Relaxed structures: Al3B2P5

In Al3B2P5, every P atom was replaced by N, As or Sb. Each began in the structure of Al3B2P5, and the atoms and the lattice relaxed within its symmetry.

Al3B2P5 (R3m), relaxed in PBEsol (our DFT code):
{"group": "R3m", "cell": {"a": 3.583, "c": 45.308}, "sites": [["Al", "3a", 0, 0, 0.0026], ["Al", "3a", 0, 0, 0.5964], ["Al", "3a", 0, 0, 0.7995], ["B", "3a", 0, 0, 0.1975], ["B", "3a", 0, 0, 0.4006], ["P", "3a", 0, 0, 0.1541], ["P", "3a", 0, 0, 0.3572], ["P", "3a", 0, 0, 0.5441], ["P", "3a", 0, 0, 0.7472], ["P", "3a", 0, 0, 0.9509]]}

Al3B2P5 (R3m), relaxed in LDA (VASP):
{"group": "R3m", "cell": {"a": 3.566, "c": 45.079}, "sites": [["Al", "3a", 0, 0, 0.0026], ["Al", "3a", 0, 0, 0.5964], ["Al", "3a", 0, 0, 0.7995], ["B", "3a", 0, 0, 0.1975], ["B", "3a", 0, 0, 0.4006], ["P", "3a", 0, 0, 0.1541], ["P", "3a", 0, 0, 0.3572], ["P", "3a", 0, 0, 0.5441], ["P", "3a", 0, 0, 0.7472], ["P", "3a", 0, 0, 0.951]]}

Al3B2N5 (R3m), relaxed in r2SCAN (our DFT code):
{"group": "R3m", "cell": {"a": 2.907, "c": 35.513}, "sites": [["Al", "3a", 0, 0, 0.0033], ["Al", "3a", 0, 0, 0.5975], ["Al", "3a", 0, 0, 0.8004], ["B", "3a", 0, 0, 0.1963], ["B", "3a", 0, 0, 0.3992], ["N", "3a", 0, 0, 0.1535], ["N", "3a", 0, 0, 0.3565], ["N", "3a", 0, 0, 0.5447], ["N", "3a", 0, 0, 0.7476], ["N", "3a", 0, 0, 0.951]]}

Al3B2N5 (R3m), relaxed in LDA (VASP):
{"group": "R3m", "cell": {"a": 2.885, "c": 35.42}, "sites": [["Al", "3a", 0, 0, 0.1997], ["Al", "3a", 0, 0, 0.4027], ["Al", "3a", 0, 0, 0.9968], ["B", "3a", 0, 0, 0.6006], ["B", "3a", 0, 0, 0.8036], ["N", "3a", 0, 0, 0.0489], ["N", "3a", 0, 0, 0.2526], ["N", "3a", 0, 0, 0.4556], ["N", "3a", 0, 0, 0.6432], ["N", "3a", 0, 0, 0.8462]]}

Al3B2As5 (R3m), relaxed in r2SCAN (our DFT code):
{"group": "R3m", "cell": {"a": 3.766, "c": 47.038}, "sites": [["Al", "3a", 0, 0, 0.2001], ["Al", "3a", 0, 0, 0.4028], ["Al", "3a", 0, 0, 0.9975], ["As", "3a", 0, 0, 0.0492], ["As", "3a", 0, 0, 0.2525], ["As", "3a", 0, 0, 0.4551], ["As", "3a", 0, 0, 0.6439], ["As", "3a", 0, 0, 0.8466], ["B", "3a", 0, 0, 0.5998], ["B", "3a", 0, 0, 0.8024]]}

Al3B2As5 (R3m), relaxed in PBEsol (our DFT code):
{"group": "R3m", "cell": {"a": 3.747, "c": 47.089}, "sites": [["Al", "3a", 0, 0, 0.2003], ["Al", "3a", 0, 0, 0.4031], ["Al", "3a", 0, 0, 0.9975], ["As", "3a", 0, 0, 0.0491], ["As", "3a", 0, 0, 0.2527], ["As", "3a", 0, 0, 0.4555], ["As", "3a", 0, 0, 0.6435], ["As", "3a", 0, 0, 0.8463], ["B", "3a", 0, 0, 0.5996], ["B", "3a", 0, 0, 0.8024]]}

Al3B2As5 (R3m), relaxed in LDA (VASP):
{"group": "R3m", "cell": {"a": 3.728, "c": 46.854}, "sites": [["Al", "3a", 0, 0, 0.0025], ["Al", "3a", 0, 0, 0.5968], ["Al", "3a", 0, 0, 0.7996], ["As", "3a", 0, 0, 0.1537], ["As", "3a", 0, 0, 0.3565], ["As", "3a", 0, 0, 0.5446], ["As", "3a", 0, 0, 0.7473], ["As", "3a", 0, 0, 0.9509], ["B", "3a", 0, 0, 0.1977], ["B", "3a", 0, 0, 0.4004]]}

Al3B2Sb5 (R3m), relaxed in r2SCAN (our DFT code):
{"group": "R3m", "cell": {"a": 4.104, "c": 51.321}, "sites": [["Al", "3a", 0, 0, 0.0024], ["Al", "3a", 0, 0, 0.5971], ["Al", "3a", 0, 0, 0.7997], ["B", "3a", 0, 0, 0.1979], ["B", "3a", 0, 0, 0.4005], ["Sb", "3a", 0, 0, 0.1533], ["Sb", "3a", 0, 0, 0.3559], ["Sb", "3a", 0, 0, 0.5449], ["Sb", "3a", 0, 0, 0.7476], ["Sb", "3a", 0, 0, 0.9507]]}

Al3B2Sb5 (R3m), relaxed in PBEsol (our DFT code):
{"group": "R3m", "cell": {"a": 4.075, "c": 51.227}, "sites": [["Al", "3a", 0, 0, 0.2006], ["Al", "3a", 0, 0, 0.4033], ["Al", "3a", 0, 0, 0.9977], ["B", "3a", 0, 0, 0.5991], ["B", "3a", 0, 0, 0.8019], ["Sb", "3a", 0, 0, 0.0492], ["Sb", "3a", 0, 0, 0.2526], ["Sb", "3a", 0, 0, 0.4554], ["Sb", "3a", 0, 0, 0.6436], ["Sb", "3a", 0, 0, 0.8464]]}

Al3B2Sb5 (R3m), relaxed in LDA (VASP):
{"group": "R3m", "cell": {"a": 4.056, "c": 51.021}, "sites": [["Al", "3a", 0, 0, 0.0023], ["Al", "3a", 0, 0, 0.5967], ["Al", "3a", 0, 0, 0.7994], ["B", "3a", 0, 0, 0.1981], ["B", "3a", 0, 0, 0.4009], ["Sb", "3a", 0, 0, 0.1535], ["Sb", "3a", 0, 0, 0.3564], ["Sb", "3a", 0, 0, 0.5446], ["Sb", "3a", 0, 0, 0.7474], ["Sb", "3a", 0, 0, 0.9508]]}

Al3B2As5 (R3m), held on the lattice of Al3B2P5, relaxed in r2SCAN (our DFT code):
{"group": "R3m", "cell": {"a": 3.607, "c": 45.281}, "sites": [["Al", "3a", 0, 0, 0.0021], ["Al", "3a", 0, 0, 0.5966], ["Al", "3a", 0, 0, 0.7993], ["As", "3a", 0, 0, 0.1537], ["As", "3a", 0, 0, 0.3564], ["As", "3a", 0, 0, 0.5446], ["As", "3a", 0, 0, 0.7474], ["As", "3a", 0, 0, 0.9509], ["B", "3a", 0, 0, 0.1981], ["B", "3a", 0, 0, 0.4009]]}

Al3B2As5 (R3m), held on the lattice of Al3B2P5, relaxed in PBEsol (our DFT code):
{"group": "R3m", "cell": {"a": 3.583, "c": 45.308}, "sites": [["Al", "3a", 0, 0, 0.002], ["Al", "3a", 0, 0, 0.5962], ["Al", "3a", 0, 0, 0.7991], ["As", "3a", 0, 0, 0.154], ["As", "3a", 0, 0, 0.3569], ["As", "3a", 0, 0, 0.5443], ["As", "3a", 0, 0, 0.7472], ["As", "3a", 0, 0, 0.951], ["B", "3a", 0, 0, 0.1982], ["B", "3a", 0, 0, 0.4011]]}

Al3B2As5 (R3m), held on the lattice of Al3B2P5, relaxed in LDA (VASP):
{"group": "R3m", "cell": {"a": 3.566, "c": 45.078}, "sites": [["Al", "3a", 0, 0, 0.002], ["Al", "3a", 0, 0, 0.5961], ["Al", "3a", 0, 0, 0.799], ["As", "3a", 0, 0, 0.154], ["As", "3a", 0, 0, 0.3569], ["As", "3a", 0, 0, 0.5443], ["As", "3a", 0, 0, 0.7472], ["As", "3a", 0, 0, 0.951], ["B", "3a", 0, 0, 0.1983], ["B", "3a", 0, 0, 0.4012]]}
